Relaxed structures: Ca2BiTaO6

In Ca2BiTaO6, one Bi atom in 4 was replaced by Zr, Sn or Pb. All runs used one cell of 40 atoms, in which the atoms and the lattice relaxed.

Ca2BiTaO6 (R-3), relaxed in PBEsol:
{"group": "R-3", "cell": {"a": 5.845, "c": 14.139}, "sites": [["Bi", "3a", 0, 0, 0], ["Ca", "6c", 0, 0, 0.2775], ["O", "18f", 0.0273, 0.7409, 0.5842], ["Ta", "3b", 0, 0, 0.5]]}

Ca2BiTaO6 (R-3), relaxed in r2SCAN+rVV10:
{"group": "R-3", "cell": {"a": 5.855, "c": 14.078}, "sites": [["Bi", "3a", 0, 0, 0], ["Ca", "6c", 0, 0, 0.275], ["O", "18f", 0.0291, 0.7418, 0.584], ["Ta", "3b", 0, 0, 0.5]]}

Ca2BiTaO6 (R-3), relaxed in HISS:
{"group": "R-3", "cell": {"a": 5.837, "c": 14.14}, "sites": [["Bi", "3a", 0, 0, 0], ["Ca", "6c", 0, 0, 0.2763], ["O", "18f", 0.0313, 0.7439, 0.5837], ["Ta", "3b", 0, 0, 0.5]]}

Zr substituting for Bi in Ca2BiTaO6 (R-3), 1 in 4, spin-polarized, relaxed in r2SCAN:
{"group": "R-3", "cell": {"a": 11.683, "c": 13.887}, "sites": [["Bi", "9e", 0, 0.5, 0], ["Ca", "6c", 0, 0, 0.275], ["Ca", "18f", 0.0035, 0.4974, 0.7316], ["O", "18f", 0.013, 0.1433, 0.415], ["O", "18f", 0.0143, 0.6513, 0.4261], ["O", "18f", 0.0343, 0.2143, 0.7398], ["O", "18f", 0.044, 0.8714, 0.918], ["Ta", "3b", 0, 0, 0.5], ["Ta", "9d", 0, 0.5, 0.5], ["Zr", "3a", 0, 0, 0]]}

Zr substituting for Bi in Ca2BiTaO6 (R-3), 1 in 4, spin-polarized, relaxed in PBEsol:
{"group": "R-3", "cell": {"a": 11.634, "c": 13.874}, "sites": [["Bi", "9e", 0, 0.5, 0], ["Ca", "6c", 0, 0, 0.2766], ["Ca", "18f", 0.0042, 0.4979, 0.7297], ["O", "18f", 0.0117, 0.1431, 0.4148], ["O", "18f", 0.0136, 0.6511, 0.4253], ["O", "18f", 0.0336, 0.213, 0.7401], ["O", "18f", 0.0438, 0.8708, 0.9186], ["Ta", "3b", 0, 0, 0.5], ["Ta", "9d", 0, 0.5, 0.5], ["Zr", "3a", 0, 0, 0]]}

Zr substituting for Bi in Ca2BiTaO6 (R-3), 1 in 4, spin-polarized, relaxed in r2SCAN+rVV10:
{"group": "R-3", "cell": {"a": 11.666, "c": 13.78}, "sites": [["Bi", "9e", 0, 0.5, 0], ["Ca", "6c", 0, 0, 0.2737], ["Ca", "18f", 0.003, 0.496, 0.7345], ["O", "18f", 0.0135, 0.6526, 0.428], ["O", "18f", 0.0138, 0.1438, 0.4149], ["O", "18f", 0.0367, 0.2155, 0.7379], ["O", "18f", 0.0437, 0.8724, 0.9173], ["Ta", "3b", 0, 0, 0.5], ["Ta", "9d", 0, 0.5, 0.5], ["Zr", "3a", 0, 0, 0]]}

Sn substituting for Bi in Ca2BiTaO6 (R-3), 1 in 4, spin-polarized, relaxed in r2SCAN:
{"group": "R-3", "cell": {"a": 11.671, "c": 14.086}, "sites": [["Bi", "9e", 0, 0.5, 0], ["Ca", "6c", 0, 0, 0.2746], ["Ca", "18f", 0.0043, 0.501, 0.7262], ["O", "18f", 0.0124, 0.1432, 0.4158], ["O", "18f", 0.0161, 0.6475, 0.42], ["O", "18f", 0.0256, 0.2074, 0.7469], ["O", "18f", 0.0418, 0.858, 0.9187], ["Sn", "3a", 0, 0, 0], ["Ta", "3b", 0, 0, 0.5], ["Ta", "9d", 0, 0.5, 0.5]]}

Sn substituting for Bi in Ca2BiTaO6 (R-3), 1 in 4, spin-polarized, relaxed in PBEsol:
{"group": "R-3", "cell": {"a": 11.634, "c": 14.072}, "sites": [["Bi", "9e", 0, 0.5, 0], ["Ca", "6c", 0, 0, 0.2762], ["Ca", "18f", 0.0041, 0.501, 0.7245], ["O", "18f", 0.0116, 0.143, 0.4155], ["O", "18f", 0.015, 0.6469, 0.4193], ["O", "18f", 0.0255, 0.2064, 0.7469], ["O", "18f", 0.0408, 0.8564, 0.9189], ["Sn", "3a", 0, 0, 0], ["Ta", "3b", 0, 0, 0.5], ["Ta", "9d", 0, 0.5, 0.5]]}

Sn substituting for Bi in Ca2BiTaO6 (R-3), 1 in 4, spin-polarized, relaxed in r2SCAN+rVV10:
{"group": "R-3", "cell": {"a": 11.646, "c": 14.004}, "sites": [["Bi", "9e", 0, 0.5, 0], ["Ca", "6c", 0, 0, 0.2734], ["Ca", "18f", 0.0044, 0.5009, 0.7275], ["O", "18f", 0.0124, 0.1435, 0.4157], ["O", "18f", 0.0161, 0.6482, 0.4204], ["O", "18f", 0.0257, 0.2072, 0.7465], ["O", "18f", 0.0419, 0.8585, 0.9188], ["Sn", "3a", 0, 0, 0], ["Ta", "3b", 0, 0, 0.5], ["Ta", "9d", 0, 0.5, 0.5]]}

Pb substituting for Bi in Ca2BiTaO6 (R-3), 1 in 4, relaxed in r2SCAN:
{"group": "R-3", "cell": {"a": 11.723, "c": 14.154}, "sites": [["Bi", "9e", 0, 0.5, 0], ["Ca", "6c", 0, 0, 0.2755], ["Ca", "18f", 0.001, 0.5007, 0.724], ["O", "18f", 0.014, 0.1433, 0.416], ["O", "18f", 0.0149, 0.6438, 0.4164], ["O", "18f", 0.0233, 0.2049, 0.7493], ["O", "18f", 0.0383, 0.8488, 0.9171], ["Pb", "3a", 0, 0, 0], ["Ta", "3b", 0, 0, 0.5], ["Ta", "9d", 0, 0.5, 0.5]]}

Pb substituting for Bi in Ca2BiTaO6 (R-3), 1 in 4, relaxed in PBEsol:
{"group": "R-3", "cell": {"a": 11.682, "c": 14.135}, "sites": [["Bi", "9e", 0, 0.5, 0], ["Ca", "6c", 0, 0, 0.2771], ["Ca", "18f", 0.001, 0.5007, 0.7225], ["O", "18f", 0.0131, 0.1431, 0.4157], ["O", "18f", 0.0139, 0.6436, 0.416], ["O", "18f", 0.0234, 0.2041, 0.7491], ["O", "18f", 0.0375, 0.8475, 0.9174], ["Pb", "3a", 0, 0, 0], ["Ta", "3b", 0, 0, 0.5], ["Ta", "9d", 0, 0.5, 0.5]]}

Pb substituting for Bi in Ca2BiTaO6 (R-3), 1 in 4, relaxed in r2SCAN+rVV10:
{"group": "R-3", "cell": {"a": 11.698, "c": 14.068}, "sites": [["Bi", "9e", 0, 0.5, 0], ["Ca", "6c", 0, 0, 0.2743], ["Ca", "18f", 0.0011, 0.5007, 0.7252], ["O", "18f", 0.0139, 0.1435, 0.4159], ["O", "18f", 0.0149, 0.6442, 0.4164], ["O", "18f", 0.0231, 0.2047, 0.7492], ["O", "18f", 0.0382, 0.849, 0.9173], ["Pb", "3a", 0, 0, 0], ["Ta", "3b", 0, 0, 0.5], ["Ta", "9d", 0, 0.5, 0.5]]}

Pb substituting for Bi in Ca2BiTaO6 (R-3), 1 in 4, relaxed in HSE06:
{"group": "R-3", "cell": {"a": 11.695, "c": 14.191}, "sites": [["Bi", "9e", 0, 0.5, 0], ["Ca", "6c", 0, 0, 0.2764], ["Ca", "18f", 0.0012, 0.5007, 0.7233], ["O", "18f", 0.0144, 0.1435, 0.4162], ["O", "18f", 0.0154, 0.6441, 0.4167], ["O", "18f", 0.0232, 0.2053, 0.7494], ["O", "18f", 0.0388, 0.8497, 0.917], ["Pb", "3a", 0, 0, 0], ["Ta", "3b", 0, 0, 0.5], ["Ta", "9d", 0, 0.5, 0.5]]}
